Computed properties of Ag4Sn (Ccce)

Ag4Sn was modelled from Ag4In (Ccce; itself made from AuSn4 by substitution) by replacing In by Sn.

VASP relaxed the cell in PBE, with PBE PAW potentials (Ag, Sn_d), a 450 eV cutoff, Gaussian smearing of 0.1 eV. A copy was also relaxed with the machine-learned potential MACE-MPA-0.

Computing times, on virtual CPUs of a shared server
Method | k-points | One run
PBE (VASP) | 6×6×7 | 3 min on 2 CPUs
TPSS (VASP) | 6×6×7 | 3.8 min on 4 CPUs
MACE-MPA-0 | n/a | under 1 s on 1 CPU
One run is the wall time to compute the 10-atom cell from scratch, at fixed geometry with those k-points, plus any analysis of its bands, orbitals and charges, which differs between methods.

A machine-learned potential finds that this structure, once disturbed, distorts and gains at least 33 meV per atom. The density of states is a broadened average over interpolated bands, and can be 20% or more from the value at the Fermi level itself.

Orthorhombic, Ccce (No. 68, origin choice 1), with a = 5.770 Å, b = 14.484 Å, c = 5.040 Å
Ag 16i (0.132, 0.3361, 0.241)
Sn 4a (0, 0, 0)

Method | Formation energy (eV/atom) | Volume per atom (Å³) | Density of states at E_F (states/eV per atom)
PBE | 0.109 | 21.06 | 0.38
MACE-MPA-0 | 0.101 | 21.17 | n/a

It has no band gap in PBE, and the states at the Fermi level are mainly Ag d, Ag p and Sn p.

At 0 K, MACE-MPA-0 finds it unstable, with imaginary vibration at the zone centre (down to 50i cm⁻¹). In PBE it is unstable against its elements.